Relaxed structures: Cd

In pure Cd, every Cd atom was replaced by Mg or Zn. Each began in the structure of Cd, and the atoms and the lattice relaxed within its symmetry.

Zn (P63/mmc), relaxed in r2SCAN+D3(BJ) (VASP):
{"group": "P6_3/mmc", "cell": {"a": 2.601, "c": 4.812}, "sites": [["Zn", "2c", "1/3", "2/3", 0.25]]}
